Relaxed structures: CuSbPI

In CuSbPI, every I atom was replaced by Cl or Br. Each began in the structure of CuSbPI, and the atoms and the lattice relaxed within its symmetry.

CuSbPBr (P3m1), held on the lattice of CuSbPI, relaxed in PBE+D3(BJ) (VASP):
{"group": "P3m1", "cell": {"a": 3.903, "c": 7.047}, "sites": [["Br", "1c", "2/3", "1/3", 0.3349], ["Cu", "1b", "1/3", "2/3", 0.53], ["P", "1a", 0, 0, 0.7124], ["Sb", "1b", "1/3", "2/3", 0.9227]]}
